Relaxed structures: VAgAl2

One point defect at a time was put into VAgAl2: Ag-on-V antisite; Al-on-Ag antisite. The perfect cell has 32 atoms. Its lattice was held, and the atoms relaxed.

A neutral Ag-on-V antisite in VAgAl2 (P4/mmm), 32-atom cell, relaxed in r2SCAN:
{"group": "I4/mmm", "cell": {"a": 7.787, "c": 15.978}, "sites": [["Ag", "2a", 0, 0, 0], ["Ag", "4d", 0, 0.5, 0.25], ["Ag", "4e", 0, 0, 0.2447], ["Ag", "8f", 0.25, 0.25, 0.25], ["Al", "16n", 0, 0.2499, 0.3804], ["Al", "16n", 0, 0.2542, 0.1162], ["V", "2b", 0, 0, 0.5], ["V", "4c", 0, 0.5, 0], ["V", "8h", 0.241, 0.241, 0.5]]}

A neutral Ag-on-V antisite in VAgAl2 (P4/mmm), 32-atom cell, relaxed in PBEsol:
{"group": "I4/mmm", "cell": {"a": 7.778, "c": 15.796}, "sites": [["Ag", "2a", 0, 0, 0], ["Ag", "4d", 0, 0.5, 0.25], ["Ag", "4e", 0, 0, 0.2443], ["Ag", "8f", 0.25, 0.25, 0.25], ["Al", "16n", 0, 0.2499, 0.3797], ["Al", "16n", 0, 0.2543, 0.1159], ["V", "2b", 0, 0, 0.5], ["V", "4c", 0, 0.5, 0], ["V", "8h", 0.2392, 0.2392, 0.5]]}

A neutral Ag-on-V antisite in VAgAl2 (P4/mmm), 32-atom cell, relaxed in r2SCAN+D3(BJ)-ATM:
{"group": "I4/mmm", "cell": {"a": 7.763, "c": 15.905}, "sites": [["Ag", "2a", 0, 0, 0], ["Ag", "4d", 0, 0.5, 0.25], ["Ag", "4e", 0, 0, 0.2449], ["Ag", "8f", 0.25, 0.25, 0.25], ["Al", "16n", 0, 0.2499, 0.3802], ["Al", "16n", 0, 0.2542, 0.1165], ["V", "2b", 0, 0, 0.5], ["V", "4c", 0, 0.5, 0], ["V", "8h", 0.2411, 0.2411, 0.5]]}

A neutral Al-on-Ag antisite in VAgAl2 (P4/mmm), 32-atom cell, relaxed in r2SCAN:
{"group": "I4/mmm", "cell": {"a": 7.787, "c": 15.978}, "sites": [["Ag", "2b", 0, 0, 0.5], ["Ag", "4c", 0, 0.5, 0], ["Ag", "8h", 0.2438, 0.2438, 0], ["Al", "2a", 0, 0, 0], ["Al", "16n", 0, 0.2488, 0.1338], ["Al", "16n", 0, 0.2507, 0.3679], ["V", "4d", 0, 0.5, 0.25], ["V", "4e", 0, 0, 0.2524], ["V", "8f", 0.25, 0.25, 0.25]]}

A neutral Al-on-Ag antisite in VAgAl2 (P4/mmm), 32-atom cell, relaxed in PBEsol:
{"group": "I4/mmm", "cell": {"a": 7.778, "c": 15.796}, "sites": [["Ag", "2b", 0, 0, 0.5], ["Ag", "4c", 0, 0.5, 0], ["Ag", "8h", 0.2441, 0.2441, 0], ["Al", "2a", 0, 0, 0], ["Al", "16n", 0, 0.2493, 0.1338], ["Al", "16n", 0, 0.2505, 0.3681], ["V", "4d", 0, 0.5, 0.25], ["V", "4e", 0, 0, 0.2523], ["V", "8f", 0.25, 0.25, 0.25]]}

A neutral Al-on-Ag antisite in VAgAl2 (P4/mmm), 32-atom cell, relaxed in r2SCAN+D3(BJ)-ATM:
{"group": "I4/mmm", "cell": {"a": 7.763, "c": 15.905}, "sites": [["Ag", "2b", 0, 0, 0.5], ["Ag", "4c", 0, 0.5, 0], ["Ag", "8h", 0.2438, 0.2438, 0], ["Al", "2a", 0, 0, 0], ["Al", "16n", 0, 0.2488, 0.1336], ["Al", "16n", 0, 0.2506, 0.3682], ["V", "4d", 0, 0.5, 0.25], ["V", "4e", 0, 0, 0.2524], ["V", "8f", 0.25, 0.25, 0.25]]}
